Relaxed structures: Bi10Te3

In Bi10Te3, every Bi atom was replaced by As or Sb. Each began in the structure of Bi10Te3, and the atoms and the lattice relaxed within its symmetry.

Bi10Te3 (R-3m), relaxed in rev-vdW-DF2 (VASP):
{"group": "R-3m", "cell": {"a": 4.523, "c": 77.798}, "sites": [["Bi", "6c", 0, 0, 0.0781], ["Bi", "6c", 0, 0, 0.1513], ["Bi", "6c", 0, 0, 0.2341], ["Bi", "6c", 0, 0, 0.308], ["Bi", "6c", 0, 0, 0.4635], ["Te", "3a", 0, 0, 0], ["Te", "6c", 0, 0, 0.3805]]}

As10Te3 (R-3m), relaxed in rev-vdW-DF2 (VASP):
{"group": "R-3m", "cell": {"a": 3.918, "c": 70.53}, "sites": [["As", "6c", 0, 0, 0.086], ["As", "6c", 0, 0, 0.1517], ["As", "6c", 0, 0, 0.2293], ["As", "6c", 0, 0, 0.3059], ["As", "6c", 0, 0, 0.4672], ["Te", "3a", 0, 0, 0], ["Te", "6c", 0, 0, 0.3844]]}

Sb10Te3 (R-3m), relaxed in r2SCAN+D3(BJ) (VASP):
{"group": "R-3m", "cell": {"a": 4.316, "c": 75.52}, "sites": [["Sb", "6c", 0, 0, 0.0812], ["Sb", "6c", 0, 0, 0.1516], ["Sb", "6c", 0, 0, 0.232], ["Sb", "6c", 0, 0, 0.3075], ["Sb", "6c", 0, 0, 0.4649], ["Te", "3a", 0, 0, 0], ["Te", "6c", 0, 0, 0.3815]]}

Sb10Te3 (R-3m), relaxed in rev-vdW-DF2 (VASP):
{"group": "R-3m", "cell": {"a": 4.356, "c": 75.238}, "sites": [["Sb", "6c", 0, 0, 0.0806], ["Sb", "6c", 0, 0, 0.1517], ["Sb", "6c", 0, 0, 0.2322], ["Sb", "6c", 0, 0, 0.3073], ["Sb", "6c", 0, 0, 0.4646], ["Te", "3a", 0, 0, 0], ["Te", "6c", 0, 0, 0.382]]}

Sb10Te3 (R-3m), held on the lattice of Bi10Te3, relaxed in r2SCAN+D3(BJ) (VASP):
{"group": "R-3m", "cell": {"a": 4.483, "c": 78.806}, "sites": [["Sb", "6c", 0, 0, 0.083], ["Sb", "6c", 0, 0, 0.1513], ["Sb", "6c", 0, 0, 0.2317], ["Sb", "6c", 0, 0, 0.3088], ["Sb", "6c", 0, 0, 0.4661], ["Te", "3a", 0, 0, 0], ["Te", "6c", 0, 0, 0.3786]]}

Sb10Te3 (R-3m), held on the lattice of Bi10Te3, relaxed in rev-vdW-DF2 (VASP):
{"group": "R-3m", "cell": {"a": 4.523, "c": 77.804}, "sites": [["Sb", "6c", 0, 0, 0.081], ["Sb", "6c", 0, 0, 0.151], ["Sb", "6c", 0, 0, 0.2331], ["Sb", "6c", 0, 0, 0.3082], ["Sb", "6c", 0, 0, 0.4652], ["Te", "3a", 0, 0, 0], ["Te", "6c", 0, 0, 0.3797]]}
